La2Pt3AuSn2Si2 (C2)

This crystal was derived from La2Pt3AuSi4 (Amm2; itself made from LaPt2Si2 by substitution) by replacing 50% of the Si by Sn in an ordered pattern.

How was it computed?
We optimised the atoms and lattice with plane-wave PBEsol in our DFT code, keeping the symmetry. For comparison we relaxed it with the machine-learned potential PET-OMat-S.

Computing times, on virtual CPUs of a shared Intel Xeon (Granite Rapids) server
Method | k-points | One run
PBEsol (our DFT code) | 6×6×5 | 3.9 min on 1 CPU
SCAN (VASP) | 6×6×5 | not given
PET-OMat-S | n/a | under 1 s on 1 CPU
One run is the wall time to compute the 10-atom cell from scratch, at fixed geometry with those k-points, plus any analysis of its bands, orbitals and charges, which differs between methods.

A machine-learned potential finds that this structure, once disturbed, distorts and gains at least 8 meV per atom. The density of states is a broadened average over interpolated bands, and can be 20% or more from the value at the Fermi level itself.

Where are the atoms?
The crystal is monoclinic (C2). Its primitive cell in JSON:
{"lattice_angstrom": [[-0.0749, -3.1337, -5.2784], [-0.0749, -3.1337, 5.2784], [-6.3293, -0.1502, 0.0]], "species": ["Sn", "Sn", "Si", "Si", "La", "La", "Pt", "Pt", "Pt", "Au"], "fractional": [[0.9851, 0.477, 0.7546], [0.523, 0.0149, 0.2454], [0.4893, 0.98, 0.7265], [0.02, 0.5107, 0.2735], [0.011, 0.989, 0.0], [0.502, 0.498, 0.5], [0.3534, 0.6466, 0.0], [0.1339, 0.8661, 0.5], [0.8793, 0.1207, 0.5], [0.6029, 0.3971, 0.0]]}

What does the calculation predict?
Formation energy (eV/atom): PBEsol gives −0.801, PET-OMat-S gives −0.777
Volume per atom (Å³): PBEsol gives 20.93, PET-OMat-S gives 21.89
Density of states within 0.4 eV of E_F (states/eV per atom): PBEsol gives 0.48

It has no band gap in PBEsol.

What is known of its stability?
At 0 K, PET-OMat-S finds it unstable, with imaginary vibration at the zone centre (down to 33i cm⁻¹).